YTlSSe (P63mc)

The starting structure is a calculated one from the Open Quantum Materials Database.

Method
Our DFT code relaxed the cell in HSE06, with our DFT code's soft PAW datasets, plane waves to 420 eV, Gaussian smearing of 0.02 eV. That geometry also served for r2SCAN+SOC (our DFT code). A copy was also relaxed with r2SCAN (our DFT code).

Computing times, on virtual CPUs of a shared Intel Xeon server
Method | k-points | One run
HSE06 (our DFT code) | 7×7×2 | 1.8 min on 2 CPUs
HSE06 (VASP) | 4×4×1 | not given
r2SCAN (our DFT code) | 7×7×2 | 79 s on 1 CPU
TM (VASP) | 7×7×2 | not given
r2SCAN+SOC (our DFT code) | 7×7×2 | 2.2 min on 1 CPU
HISS (our DFT code) | 4×4×1 | 83 s on 1 CPU
One run is the wall time to compute the 8-atom cell from scratch, at fixed geometry with those k-points, plus any analysis of its bands, orbitals and charges, which differs between methods. Semilocal runs correct the energies, forces and stresses of HSE06 (VASP) and HISS (our DFT code) for a coarse k-mesh, and a single run's time leaves them out.

The formation energy's elemental references include the S8 molecule.

Structure
data_YTlSSe
_symmetry_space_group_name_H-M 'P63mc'
_symmetry_Int_Tables_number 186
_cell_length_a 4.086
_cell_length_b 4.086
_cell_length_c 15.35
_cell_angle_alpha 90
_cell_angle_beta 90
_cell_angle_gamma 120
loop_
_atom_site_label
_atom_site_fract_x
_atom_site_fract_y
_atom_site_fract_z
S1 0.6667 0.3333 0.1527
Se1 0.3333 0.6667 0.352
Y1 0 0 0.244
Tl1 0.6667 0.3333 0.4976

Y has 3 S at 2.74 and 3 Se at 2.88 Å; Tl has 3 S at 3.35 and 3 Se at 3.25 Å.

Stability
At 0 K, PBEsol in our DFT code finds no imaginary vibration at the zone centre.

Properties
Band gap (eV): HSE06 gives 1.93, r2SCAN gives 1.65, r2SCAN+SOC gives 1.41
Formation energy (eV/atom): HSE06 gives −1.624, r2SCAN gives −1.688
Volume per atom (Å³): HSE06 gives 27.74, r2SCAN gives 27.67
Harmonic-mean electron mass (m_e): r2SCAN gives 0.457, r2SCAN+SOC gives 0.700
Harmonic-mean hole mass (m_e): r2SCAN gives 0.34, r2SCAN+SOC gives 0.34

In HSE06 the gap is indirect; the valence edge is mainly Se p, S p and Tl s.